MgPbAsP (I212121)

MgPbAsP was built from MgGeP2 (I-42d) by replacing 50% of the P by As in an ordered pattern, then replacing Ge by Pb.

Structure relaxed by r2SCAN in our DFT code. Also run on that structure: the hybrid HSE06 (our DFT code). Relaxed separately: PBEsol (our DFT code) and the machine-learned potential PET-OMat-S.

Computing times, on virtual CPUs of a shared AMD EPYC server
Method | k-points | One run
r2SCAN (our DFT code) | 6×6×6 | 1.9 min on 1 CPU
PBEsol (our DFT code) | 6×6×6 | 78 s on 1 CPU
r2SCAN+D3(BJ) (VASP) | 6×6×6 | not given
HSE06 (our DFT code) | 3×3×3 | 62 s on 1 CPU
DD-RSH-CAM (VASP) | 3×3×3 | not given
PET-OMat-S | n/a | under 1 s on 1 CPU
One run is the wall time to compute the 8-atom cell from scratch, at fixed geometry with those k-points, plus any analysis of its bands, orbitals and charges, which differs between methods. One run of DD-RSH-CAM (VASP) leaves out the run for its permittivity.

Spin-orbit coupling is left out of the properties listed below, though the crystal holds Pb. The formation energy's elemental references include orthorhombic P.

The crystal is orthorhombic, I212121 (No. 24), with a = 6.008 Å, b = 6.103 Å, c = 12.126 Å. Its sites are Mg 4c (0, 1/4, 0.6160); As 4a (0.729, 0, 1/4); P 4b (1/4, 0.996, 0); Pb 4c (0, 1/4, 0.1246). Mg has 2 As at 2.62 and 2 P at 2.55 Å.

Band gap (eV): r2SCAN gives 0.48, HSE06 gives 0.76, PBEsol gives 0.14
Formation energy (eV/atom): r2SCAN gives −0.246, PBEsol gives −0.087, PET-OMat-S gives −0.119
Volume per atom (Å³): r2SCAN gives 27.79, PBEsol gives 27.53, PET-OMat-S gives 28.60
Bulk modulus (GPa): PBEsol gives 49, PET-OMat-S gives 42
Harmonic-mean electron mass (m_e): r2SCAN gives 0.059
Harmonic-mean hole mass (m_e): r2SCAN gives 0.14
Shear modulus (GPa): PBEsol gives 20, PET-OMat-S gives 18
Debye temperature from elasticity (K): PBEsol gives 217, PET-OMat-S gives 209

In r2SCAN the gap is direct; the valence edge is mainly P p and As p. AK13 in the program VASP disagrees on the harmonic-mean electron mass, giving 0.163 m_e.

At 0 K, PBEsol finds no imaginary vibration at the zone centre.